Relaxed structures: Ca2PdCuP2

In Ca2PdCuP2, one Pd atom in 4 was replaced by Ag or Pt. All runs used one cell of 24 atoms, in which the atoms and the lattice relaxed.

Ca2PdCuP2 (P-6m2), relaxed in r2SCAN+rVV10:
{"group": "P-6m2", "cell": {"a": 4.024, "c": 8.114}, "sites": [["Ca", "2i", "2/3", "1/3", 0.2512], ["Cu", "1d", "1/3", "2/3", 0.5], ["P", "1b", 0, 0, 0.5], ["P", "1c", "1/3", "2/3", 0], ["Pd", "1a", 0, 0, 0]]}

Ag substituting for Pd in Ca2PdCuP2 (P-6m2), 1 in 4, relaxed in r2SCAN:
{"group": "P-6m2", "cell": {"a": 8.135, "c": 8.088}, "sites": [["Ag", "1a", 0, 0, 0], ["Ca", "2h", "1/3", "2/3", 0.2511], ["Ca", "6n", 0.3377, 0.1689, 0.2521], ["Cu", "1f", "2/3", "1/3", 0.5], ["Cu", "3k", 0.1665, 0.3329, 0.5], ["P", "1b", 0, 0, 0.5], ["P", "1e", "2/3", "1/3", 0], ["P", "3j", 0.1711, 0.3421, 0], ["P", "3k", 0.0001, 0.5001, 0.5], ["Pd", "3j", 0.5012, 0.0024, 0]]}

Ag substituting for Pd in Ca2PdCuP2 (P-6m2), 1 in 4, relaxed in PBEsol:
{"group": "P-6m2", "cell": {"a": 8.07, "c": 8.011}, "sites": [["Ag", "1a", 0, 0, 0], ["Ca", "2h", "1/3", "2/3", 0.251], ["Ca", "6n", 0.3375, 0.1687, 0.2519], ["Cu", "1f", "2/3", "1/3", 0.5], ["Cu", "3k", 0.1665, 0.333, 0.5], ["P", "1b", 0, 0, 0.5], ["P", "1e", "2/3", "1/3", 0], ["P", "3j", 0.1709, 0.3418, 0], ["P", "3k", 0.0002, 0.5001, 0.5], ["Pd", "3j", 0.5011, 0.0023, 0]]}

Ag substituting for Pd in Ca2PdCuP2 (P-6m2), 1 in 4, relaxed in r2SCAN+rVV10:
{"group": "P-6m2", "cell": {"a": 8.114, "c": 8.031}, "sites": [["Ag", "1a", 0, 0, 0], ["Ca", "2h", "1/3", "2/3", 0.2511], ["Ca", "6n", 0.3376, 0.1688, 0.252], ["Cu", "1f", "2/3", "1/3", 0.5], ["Cu", "3k", 0.1665, 0.3329, 0.5], ["P", "1b", 0, 0, 0.5], ["P", "1e", "2/3", "1/3", 0], ["P", "3j", 0.171, 0.3419, 0], ["P", "3k", 0.0001, 0.5001, 0.5], ["Pd", "3j", 0.5012, 0.0024, 0]]}

Pt substituting for Pd in Ca2PdCuP2 (P-6m2), 1 in 4, relaxed in r2SCAN:
{"group": "P-6m2", "cell": {"a": 8.06, "c": 8.197}, "sites": [["Ca", "2h", "1/3", "2/3", 0.2513], ["Ca", "6n", 0.3333, 0.1667, 0.2509], ["Cu", "1f", "2/3", "1/3", 0.5], ["Cu", "3k", 0.1666, 0.3332, 0.5], ["P", "1b", 0, 0, 0.5], ["P", "1e", "2/3", "1/3", 0], ["P", "3j", 0.1657, 0.3315, 0], ["P", "3k", 0.0001, 0.5001, 0.5], ["Pd", "3j", 0.0005, 0.5002, 0], ["Pt", "1a", 0, 0, 0]]}

Pt substituting for Pd in Ca2PdCuP2 (P-6m2), 1 in 4, relaxed in PBEsol:
{"group": "P-6m2", "cell": {"a": 8.001, "c": 8.117}, "sites": [["Ca", "2h", "1/3", "2/3", 0.2516], ["Ca", "6n", 0.3335, 0.1667, 0.2514], ["Cu", "1f", "2/3", "1/3", 0.5], ["Cu", "3k", 0.1666, 0.3332, 0.5], ["P", "1b", 0, 0, 0.5], ["P", "1e", "2/3", "1/3", 0], ["P", "3j", 0.1661, 0.3322, 0], ["P", "3k", 0.0001, 0.5001, 0.5], ["Pd", "3j", 0.0003, 0.5001, 0], ["Pt", "1a", 0, 0, 0]]}

Pt substituting for Pd in Ca2PdCuP2 (P-6m2), 1 in 4, relaxed in r2SCAN+rVV10:
{"group": "P-6m2", "cell": {"a": 8.039, "c": 8.141}, "sites": [["Ca", "2h", "1/3", "2/3", 0.2518], ["Ca", "6n", 0.3334, 0.1667, 0.2515], ["Cu", "1f", "2/3", "1/3", 0.5], ["Cu", "3k", 0.1666, 0.3332, 0.5], ["P", "1b", 0, 0, 0.5], ["P", "1e", "2/3", "1/3", 0], ["P", "3j", 0.1658, 0.3316, 0], ["P", "3k", 0.0001, 0.5001, 0.5], ["Pd", "3j", 0.0005, 0.5002, 0], ["Pt", "1a", 0, 0, 0]]}
